Relaxed structures: FePd

In FePd, every Pd atom was replaced by Co, Ni or Pt. Each began in the structure of FePd, and the atoms and the lattice relaxed within its symmetry.

FeCo (Pm-3m), held on the lattice of FePd, spin-polarized, relaxed in PBEsol (VASP):
{"group": "Pm-3m", "cell": {"a": 2.999}, "sites": [["Co", "1b", 0.5, 0.5, 0.5], ["Fe", "1a", 0, 0, 0]]}
